Relaxed structures: Sr4N2BrI

In Sr4N2BrI, every Sr atom was replaced by Ba or Pb. Each began in the structure of Sr4N2BrI, and the atoms and the lattice relaxed within its symmetry.

Sr4N2BrI (R-3m), relaxed in r2SCAN (VASP):
{"group": "R-3m", "cell": {"a": 3.98, "c": 45.257}, "sites": [["Br", "3b", 0, 0, 0.5], ["I", "3a", 0, 0, 0], ["N", "6c", 0, 0, 0.2471], ["Sr", "6c", 0, 0, 0.1154], ["Sr", "6c", 0, 0, 0.3902]]}

Sr4N2BrI (R-3m), relaxed in PBEsol (VASP):
{"group": "R-3m", "cell": {"a": 3.929, "c": 44.895}, "sites": [["Br", "3b", 0, 0, 0.5], ["I", "3a", 0, 0, 0], ["N", "6c", 0, 0, 0.2472], ["Sr", "6c", 0, 0, 0.1155], ["Sr", "6c", 0, 0, 0.39]]}

Ba4N2BrI (R-3m), relaxed in PBEsol (VASP):
{"group": "R-3m", "cell": {"a": 4.106, "c": 48.197}, "sites": [["Ba", "6c", 0, 0, 0.1159], ["Ba", "6c", 0, 0, 0.3892], ["Br", "3b", 0, 0, 0.5], ["I", "3a", 0, 0, 0], ["N", "6c", 0, 0, 0.2474]]}

Pb4N2BrI (R-3m), unstable to distortion according to a learned potential, relaxed in PBEsol (VASP):
{"group": "R-3m", "cell": {"a": 3.809, "c": 45.747}, "sites": [["Br", "3b", 0, 0, 0.5], ["I", "3a", 0, 0, 0], ["N", "6c", 0, 0, 0.248], ["Pb", "6c", 0, 0, 0.1149], ["Pb", "6c", 0, 0, 0.3895]]}

Ba4N2BrI (R-3m), held on the lattice of Sr4N2BrI, relaxed in r2SCAN (VASP):
{"group": "R-3m", "cell": {"a": 3.98, "c": 45.256}, "sites": [["Ba", "6c", 0, 0, 0.1167], ["Ba", "6c", 0, 0, 0.3886], ["Br", "3b", 0, 0, 0.5], ["I", "3a", 0, 0, 0], ["N", "6c", 0, 0, 0.2473]]}

Ba4N2BrI (R-3m), held on the lattice of Sr4N2BrI, relaxed in PBEsol (VASP):
{"group": "R-3m", "cell": {"a": 3.93, "c": 44.893}, "sites": [["Ba", "6c", 0, 0, 0.1168], ["Ba", "6c", 0, 0, 0.3884], ["Br", "3b", 0, 0, 0.5], ["I", "3a", 0, 0, 0], ["N", "6c", 0, 0, 0.2474]]}
